Relaxed structures: In2O3

In In2O3, one In atom in 16 (site 1 of 2) was replaced by Cr, As or Ru. All runs used one cell of 40 atoms, in which the atoms and the lattice relaxed.

Cr substituting for In (site 1 of 2) in In2O3 (Ia-3), 1 in 16, spin-polarized, relaxed in r2SCAN:
{"group": "R-3", "cell": {"a": 14.278, "c": 8.76}, "sites": [["Cr", "3b", 0, 0, 0.5], ["In", "9d", 0, 0.5, 0.5], ["In", "18f", 0.0134, 0.7767, 0.5206], ["In", "18f", 0.0713, 0.1765, 0.1471], ["O", "18f", 0.0017, 0.2724, 0.2385], ["O", "18f", 0.01, 0.4815, 0.253], ["O", "18f", 0.0635, 0.1651, 0.893], ["O", "18f", 0.069, 0.926, 0.385]]}

Cr substituting for In (site 1 of 2) in In2O3 (Ia-3), 1 in 16, spin-polarized, relaxed in PBEsol:
{"group": "R-3", "cell": {"a": 14.282, "c": 8.76}, "sites": [["Cr", "3b", 0, 0, 0.5], ["In", "9d", 0, 0.5, 0.5], ["In", "18f", 0.0137, 0.777, 0.5203], ["In", "18f", 0.0711, 0.1763, 0.1474], ["O", "18f", 0.0018, 0.2721, 0.239], ["O", "18f", 0.0099, 0.4814, 0.2527], ["O", "18f", 0.0635, 0.1652, 0.8932], ["O", "18f", 0.0685, 0.9272, 0.3859]]}

As substituting for In (site 1 of 2) in In2O3 (Ia-3), 1 in 16, relaxed in r2SCAN:
{"group": "R-3", "cell": {"a": 14.362, "c": 8.792}, "sites": [["As", "3b", 0, 0, 0.5], ["In", "9d", 0, 0.5, 0.5], ["In", "18f", 0.0117, 0.7729, 0.5225], ["In", "18f", 0.072, 0.1777, 0.1443], ["O", "18f", 0.0003, 0.2721, 0.2363], ["O", "18f", 0.0099, 0.4824, 0.2545], ["O", "18f", 0.0637, 0.1642, 0.8917], ["O", "18f", 0.0721, 0.9201, 0.3833]]}

As substituting for In (site 1 of 2) in In2O3 (Ia-3), 1 in 16, relaxed in PBEsol:
{"group": "R-3", "cell": {"a": 14.365, "c": 8.796}, "sites": [["As", "3a", 0, 0, 0], ["In", "9e", 0, 0.5, 0], ["In", "18f", 0.0119, 0.7732, 0.0224], ["In", "18f", 0.072, 0.1777, 0.6444], ["O", "18f", 0.0005, 0.2719, 0.7366], ["O", "18f", 0.0101, 0.4826, 0.7543], ["O", "18f", 0.0638, 0.1644, 0.3921], ["O", "18f", 0.0716, 0.921, 0.8836]]}

Ru substituting for In (site 1 of 2) in In2O3 (Ia-3), 1 in 16, spin-polarized, relaxed in r2SCAN:
{"group": "R-3", "cell": {"a": 14.336, "c": 8.749}, "sites": [["In", "9e", 0, 0.5, 0], ["In", "18f", 0.0131, 0.7747, 0.0205], ["In", "18f", 0.071, 0.1761, 0.6465], ["O", "18f", 0.001, 0.2717, 0.7381], ["O", "18f", 0.0087, 0.481, 0.7531], ["O", "18f", 0.0633, 0.1645, 0.3917], ["O", "18f", 0.0708, 0.9241, 0.8865], ["Ru", "3a", 0, 0, 0]]}

Ru substituting for In (site 1 of 2) in In2O3 (Ia-3), 1 in 16, spin-polarized, relaxed in PBEsol:
{"group": "R-3", "cell": {"a": 14.343, "c": 8.747}, "sites": [["In", "9d", 0, 0.5, 0.5], ["In", "18f", 0.0135, 0.775, 0.52], ["In", "18f", 0.0707, 0.1759, 0.1467], ["O", "18f", 0.0011, 0.2713, 0.2385], ["O", "18f", 0.0084, 0.4808, 0.2527], ["O", "18f", 0.0633, 0.1646, 0.8918], ["O", "18f", 0.0701, 0.9257, 0.3874], ["Ru", "3b", 0, 0, 0.5]]}
